Computed properties of ZrVSe2Te2 (P2/m)

This crystal was derived from ZrTiSe2Te2 (P2/m; itself made from ZrTiSe4 by substitution) by replacing Ti by Hf, then replacing Hf by V.

Our DFT code relaxed the cell in r2SCAN+rVV10, with our DFT code's soft PAW datasets, plane waves to 500 eV, Gaussian smearing of 0.1 eV. That geometry also served for the hybrid HSE06 (our DFT code). A copy was also relaxed with rVV10 (our DFT code).

Computing times, on virtual CPUs of a shared AMD EPYC server
Method | k-points | One run
r2SCAN+rVV10 (our DFT code) | 5×9×5 | 94 s on 2 CPUs
rVV10 (our DFT code) | 5×9×5 | 67 s on 1 CPU
r2SCAN+rVV10+SOC (VASP) | 5×9×5 | not given
revTPSS (VASP) | 5×9×5 | not given
HSE06 (our DFT code) | 4×7×4 | 2 min on 4 CPUs
M06-SX (VASP) | 3×5×3 | not given
PBEsol+DMFT (w2dynamics) | 10×6×6 | not given
One run is the wall time to compute the 6-atom cell from scratch, at fixed geometry with those k-points, plus any analysis of its bands, orbitals and charges, which differs between methods. DMFT's k-points and times are for primitive cells, which can have fewer atoms, and one run covers its bands and all the iterations of its loop.

r2SCAN+rVV10 tends to overstate a metal's moments. HSE06 tends to make a metal's bands too wide and its moments too large, so a GGA is often nearer to measurement. The density of states is a broadened average over interpolated bands, and can be 20% or more from the value at the Fermi level itself. Bulk ZrVSe2Te2 was computed with parallel spins. At its relaxed geometry under rVV10, the lower of two antiparallel starts ends about 35 meV per magnetic atom higher, and no other order was tried.

data_ZrVSe2Te2
_symmetry_space_group_name_H-M 'P2/m'
_symmetry_Int_Tables_number 10
_cell_length_a 6.414
_cell_length_b 3.696
_cell_length_c 6.5
_cell_angle_alpha 90
_cell_angle_beta 92.41
_cell_angle_gamma 90
loop_
_atom_site_label
_atom_site_fract_x
_atom_site_fract_y
_atom_site_fract_z
V1 0 0 0
Se1 0.2391 0 0.6865
Zr1 0 0.5 0.5
Te1 0.2758 0.5 0.1616

Property | r2SCAN+rVV10 | HSE06 | rVV10
Formation energy (eV/atom) | −0.956 | n/a | −0.731
Spin moment per atom (μB) | 0.22 | 0.23 | 0.21
Volume per atom (Å³) | 25.66 | n/a | 26.32
Bulk modulus (GPa) | n/a | n/a | 35
Density of states at E_F (states/eV per atom) | 0.33 | 0.23 | 0.49
Shear modulus (GPa) | n/a | n/a | 19

It has no band gap in r2SCAN+rVV10, and the states at the Fermi level are mainly V d and Te p. It has none in HSE06 either. Dynamical mean-field theory (PBEsol+DMFT in w2dynamics; U = 4.9 eV and J = 0.64 eV on V d; a static U of 3 eV on Se p and 2 eV on Te p) describes the paramagnet at 600 K. Such results depend on U and J, and some true Mott insulators stay metals. The paramagnet is a metal whose quasiparticles are damped, so its mass enhancement is rough. It has a mass enhancement of 2.4 and unscreened d moments of up to 1.3 μB.

At 0 K, r2SCAN+rVV10 finds no imaginary vibration at the zone centre.